Relaxed structures: La2Pt2O7

In La2Pt2O7, one La atom in 8 was replaced by Sc or Bi. All runs used one cell of 44 atoms, in which the atoms and the lattice relaxed.

La2Pt2O7 (Fd-3m), relaxed in PBEsol (VASP):
{"group": "Fd-3m", "origin": 2, "cell": {"a": 10.482}, "sites": [["La", "16c", 0, 0, 0], ["O", "8a", 0.125, 0.125, 0.125], ["O", "48f", 0.0824, 0.375, 0.875], ["Pt", "16d", 0, 0, 0.5]]}

Sc substituting for La in La2Pt2O7 (Fd-3m), 1 in 8, relaxed in PBEsol (VASP):
{"group": "P2/m", "cell": {"a": 7.339, "b": 7.366, "c": 10.411, "beta": 90.35}, "sites": [["La", "1a", 0, 0, 0], ["La", "1d", 0.5, 0, 0], ["La", "1f", 0, 0.5, 0.5], ["La", "4o", 0.257, 0.2526, 0.2553], ["O", "2m", 0.2479, 0, 0.8304], ["O", "2m", 0.2501, 0, 0.4167], ["O", "2m", 0.2519, 0, 0.1297], ["O", "2n", 0.2505, 0.5, 0.0845], ["O", "2n", 0.2632, 0.5, 0.6626], ["O", "2n", 0.2742, 0.5, 0.3907], ["O", "4o", 0.0402, 0.2102, 0.6239], ["O", "4o", 0.0419, 0.2933, 0.8733], ["O", "4o", 0.4524, 0.2186, 0.6159], ["O", "4o", 0.4581, 0.2922, 0.8741], ["Pt", "1b", 0, 0.5, 0], ["Pt", "1c", 0, 0, 0.5], ["Pt", "1e", 0.5, 0.5, 0], ["Pt", "1g", 0.5, 0, 0.5], ["Pt", "4o", 0.2505, 0.2522, 0.7473], ["Sc", "1h", 0.5, 0.5, 0.5]]}

Bi substituting for La in La2Pt2O7 (Fd-3m), 1 in 8, relaxed in PBEsol (VASP):
{"group": "P2/m", "cell": {"a": 7.395, "b": 7.414, "c": 10.47, "beta": 90.22}, "sites": [["Bi", "1h", 0.5, 0.5, 0.5], ["La", "1a", 0, 0, 0], ["La", "1d", 0.5, 0, 0], ["La", "1f", 0, 0.5, 0.5], ["La", "4o", 0.2529, 0.2504, 0.2512], ["O", "2m", 0.2487, 0, 0.832], ["O", "2m", 0.2499, 0, 0.4174], ["O", "2m", 0.2507, 0, 0.1259], ["O", "2n", 0.2503, 0.5, 0.6684], ["O", "2n", 0.2504, 0.5, 0.0829], ["O", "2n", 0.251, 0.5, 0.3761], ["O", "4o", 0.0411, 0.2076, 0.625], ["O", "4o", 0.0421, 0.2927, 0.8749], ["O", "4o", 0.4547, 0.2071, 0.624], ["O", "4o", 0.4569, 0.2924, 0.8752], ["Pt", "1b", 0, 0.5, 0], ["Pt", "1c", 0, 0, 0.5], ["Pt", "1e", 0.5, 0.5, 0], ["Pt", "1g", 0.5, 0, 0.5], ["Pt", "4o", 0.249, 0.2502, 0.7498]]}
